Relaxed structures: Mn3PtNi4

In Mn3PtNi4, every Pt atom was replaced by Fe, Co or Pd. Each began in the structure of Mn3PtNi4, and the atoms and the lattice relaxed within its symmetry.

Mn3FeNi4 (I4/mmm), spin-polarized, relaxed in PBEsol (GPAW):
{"group": "I4/mmm", "cell": {"a": 3.796, "c": 12.919}, "sites": [["Fe", "2b", 0, 0, 0.5], ["Mn", "2a", 0, 0, 0], ["Mn", "4e", 0, 0, 0.2494], ["Ni", "8g", 0, 0.5, 0.1242]]}

Mn3CoNi4 (I4/mmm), held on the lattice of Mn3PtNi4, spin-polarized, relaxed in PBEsol (GPAW):
{"group": "I4/mmm", "cell": {"a": 3.551, "c": 14.329}, "sites": [["Co", "2b", 0, 0, 0.5], ["Mn", "2a", 0, 0, 0], ["Mn", "4e", 0, 0, 0.2492], ["Ni", "8g", 0, 0.5, 0.1269]]}
